Relaxed structures: Ba2Ru3O8

In Ba2Ru3O8, every Ru atom was replaced by Mo, Ta or Os. Each began in the structure of Ba2Ru3O8, and the atoms and the lattice relaxed within its symmetry.

Ba2Ru3O8 (C2/m), relaxed in PBEsol (VASP):
{"group": "C2/m", "cell": {"a": 11.686, "b": 6.331, "c": 5.427, "beta": 110.5}, "sites": [["Ba", "4i", 0.2162, 0.5, 0.1771], ["O", "4i", 0.0886, 0, 0.3981], ["O", "4i", 0.0997, 0.5, 0.4956], ["O", "8j", 0.0893, 0.212, 0.874], ["Ru", "2a", 0, 0, 0], ["Ru", "4h", 0, 0.2547, 0.5]]}

Ba2Ta3O8 (C2/m), unstable to distortion according to a learned potential, relaxed in PBEsol (VASP):
{"group": "C2/m", "cell": {"a": 12.474, "b": 6.433, "c": 5.25, "beta": 109.13}, "sites": [["Ba", "4i", 0.2166, 0.5, 0.1744], ["O", "4i", 0.0964, 0, 0.3996], ["O", "4i", 0.098, 0.5, 0.4863], ["O", "8j", 0.1004, 0.2058, 0.8852], ["Ta", "2a", 0, 0, 0], ["Ta", "4h", 0, 0.2506, 0.5]]}

Ba2Ta3O8 (C2/m), held on the lattice of Ba2Ru3O8, relaxed in r2SCAN (VASP):
{"group": "C2/m", "cell": {"a": 11.848, "b": 6.352, "c": 5.453, "beta": 110.5}, "sites": [["Ba", "4i", 0.2099, 0.5, 0.1789], ["O", "4i", 0.1033, 0, 0.3929], ["O", "4i", 0.1049, 0.5, 0.5061], ["O", "8j", 0.1002, 0.2061, 0.8807], ["Ta", "2a", 0, 0, 0], ["Ta", "4h", 0, 0.2464, 0.5]]}

Ba2Ta3O8 (C2/m), held on the lattice of Ba2Ru3O8, relaxed in PBEsol (VASP):
{"group": "C2/m", "cell": {"a": 11.687, "b": 6.331, "c": 5.427, "beta": 110.5}, "sites": [["Ba", "4i", 0.2092, 0.5, 0.177], ["O", "4i", 0.1039, 0, 0.395], ["O", "4i", 0.1062, 0.5, 0.5067], ["O", "8j", 0.1026, 0.2059, 0.8812], ["Ta", "2a", 0, 0, 0], ["Ta", "4h", 0, 0.2469, 0.5]]}
